Relaxed structures: ScAlN2

Films of ScAlN2 with (100) faces were cut to different thicknesses. Each has the bulk's composition, and bare surfaces. The in-plane lattice was held at the bulk's, and all atoms relaxed.

ScAlN2 (C2/m), relaxed in PBE (GPAW):
{"group": "C2/m", "cell": {"a": 13.464, "b": 3.033, "c": 6.043, "beta": 103.05}, "sites": [["Al", "2c", 0, 0, 0.5], ["Al", "4i", 0.1649, 0.5, 0.3347], ["N", "4i", 0.0035, 0.5, 0.268], ["N", "4i", 0.1665, 0, 0.564], ["N", "4i", 0.1667, 0, 0.0946], ["Sc", "2a", 0, 0, 0], ["Sc", "4i", 0.1671, 0.5, 0.8224]]}

The (100) surface of ScAlN2 (C2/m), 6.6 Å film, relaxed in PBE (GPAW):
12
Lattice="3.033 0 0 0 6.0434 0 0 0 17.3846" pbc="T T F"
N 1.517 1.605 6.5
Sc 0 6.02 6.483
N 1.517 4.423 6.565
Al 0 3.038 6.675
Sc 1.517 1.52 8.692
N 0 3.118 8.719
Al 1.517 4.542 8.692
N 0 5.966 8.666
Al 0 0.002 10.71
N 1.517 4.66 10.82
N 1.517 1.435 10.885
Sc 0 3.063 10.902

The (100) surface of ScAlN2 (C2/m), 13.1 Å film, relaxed in PBE (GPAW):
24
Lattice="3.033 0 0 0 6.0434 0 0 0 23.9431" pbc="T T F"
N 1.517 1.592 6.49
N 1.517 4.422 6.543
Sc 0 6.016 6.466
Al 0 3.029 6.664
Sc 1.517 1.498 8.687
N 0 3.116 8.678
Al 1.517 4.548 8.657
N 0 5.951 8.687
N 1.517 1.442 10.878
Sc 0 3.099 10.875
N 1.517 4.665 10.871
Al 0 6.039 10.869
Sc 1.517 1.46 13.068
N 0 3.118 13.065
Al 1.517 4.564 13.074
N 0 5.938 13.072
Al 0 0.012 15.286
N 1.517 1.444 15.266
Sc 0 3.062 15.256
N 1.517 4.653 15.256
Al 1.517 1.53 17.279
N 0 0.137 17.4
N 0 2.968 17.453
Sc 1.517 4.587 17.477

The (100) surface of ScAlN2 (C2/m), 19.7 Å film, relaxed in PBE (GPAW):
36
Lattice="3.033 0 0 0 6.0434 0 0 0 30.5017" pbc="T T F"
N 1.517 1.592 6.486
N 1.517 4.423 6.54
Sc 0 6.017 6.462
Al 0 3.029 6.661
Sc 1.517 1.498 8.684
N 0 3.116 8.675
Al 1.517 4.549 8.653
N 0 5.951 8.684
N 1.517 1.442 10.875
Sc 0 3.103 10.872
N 1.517 4.665 10.87
Al 0 6.038 10.867
Sc 1.517 1.462 13.056
N 0 3.105 13.061
Al 1.517 4.561 13.088
N 0 5.943 13.067
N 1.517 4.648 15.205
Al 0 0.018 15.251
N 1.517 1.431 15.296
Sc 0 3.04 15.251
N 0 0.137 17.435
Al 1.517 1.518 17.414
N 0 2.975 17.44
Sc 1.517 4.618 17.445
Al 0 0.041 19.635
N 1.517 1.415 19.632
Sc 0 2.977 19.63
N 1.517 4.637 19.627
N 0 0.129 21.818
Al 1.517 1.531 21.849
N 0 2.964 21.827
Sc 1.517 4.582 21.817
Al 0 3.05 23.841
Sc 0 0.063 24.039
N 1.517 1.657 23.961
N 1.517 4.488 24.015
